Computed properties of NbVRh2Pt2Zn2 (C222)

NbVRh2Pt2Zn2 was built from NbRhPtZn (I-4m2) by replacing 50% of the Nb by V in an ordered pattern.

The geometry is from r2SCAN (our DFT code, 500 eV cutoff) under symmetry constraints. Values from the hybrid HSE06 (our DFT code) and PBEsol (our DFT code) follow a separate relaxation.

Computing times, on virtual CPUs of a shared AMD EPYC server
Method | k-points | One run
r2SCAN (our DFT code) | 8×8×6 | 1.7 min on 2 CPUs
PBEsol (our DFT code) | 8×8×6 | 2.2 min on 1 CPU
r2SCAN+D3(BJ)-ATM (our DFT code) | 8×8×6 | 2.4 min on 1 CPU
HSE06 (our DFT code) | 7×7×5 | 2.2 min on 8 CPUs
PBEsol+DMFT (w2dynamics) | 8×8×6 | not given
One run is the wall time to compute the 8-atom cell from scratch, at fixed geometry with those k-points, plus any analysis of its bands, orbitals and charges, which differs between methods. DMFT's k-points and times are for primitive cells, which can have fewer atoms, and one run covers its bands and all the iterations of its loop.

r2SCAN tends to overstate a metal's moments. HSE06 tends to make a metal's bands too wide and its moments too large, so a GGA is often nearer to measurement. The density of states is a broadened average over interpolated bands, and can be 20% or more from the value at the Fermi level itself. Bulk NbVRh2Pt2Zn2 was computed with parallel spins. At its relaxed geometry under PBEsol, the lower of two antiparallel starts ends within 15 meV per magnetic atom, so the true order is left open. That test may not hold for r2SCAN, which finds much larger moments.

The crystal is orthorhombic (C222). Its primitive cell in POSCAR format:
NbVRh2Pt2Zn2
1.0
1.9783 1.9783 -3.6734
1.9783 1.9783 3.6734
3.961 -3.961 0
Zn V Nb Rh Pt
2 1 1 2 2
Direct
0.5 0.5 0
0 0 0.5
0 0 0
0.5 0.5 0.5
0 0.5 0.2459
0.5 0 0.7541
0 0.5 0.7558
0.5 0 0.2442

Property | r2SCAN | HSE06 | PBEsol
Formation energy (eV/atom) | −0.596 | −0.729 | −0.529
Spin moment per atom (μB) | 0.12 | 0.18 | 0.06
Volume per atom (Å³) | 14.39 | 14.39 | 14.11
Bulk modulus (GPa) | n/a | 215 | 234
Density of states within 0.4 eV of E_F (states/eV per atom) | 0.46 | 0.28 | 0.61
Shear modulus (GPa) | n/a | 91 | 86

It has no band gap in r2SCAN. It has none in HSE06 either. The machine-learned potential SevenNet-0 disagrees on the shear modulus, giving 34 GPa. Local-orbital PBEsol in the program CP2K has no result, as it failed a test of convergence. Dynamical mean-field theory (PBEsol+DMFT in w2dynamics; U = 3 eV and J = 0.48 eV on Nb d; U = 4.5 eV and J = 0.67 eV on Rh d; U = 4.9 eV and J = 0.64 eV on V d) describes the paramagnet at 600 K. Such results depend on U and J. The paramagnet is a Fermi liquid. It has a mass enhancement of 1.7 and unscreened d moments of up to 1.0 μB.

At 0 K, r2SCAN finds no imaginary vibration at the zone centre.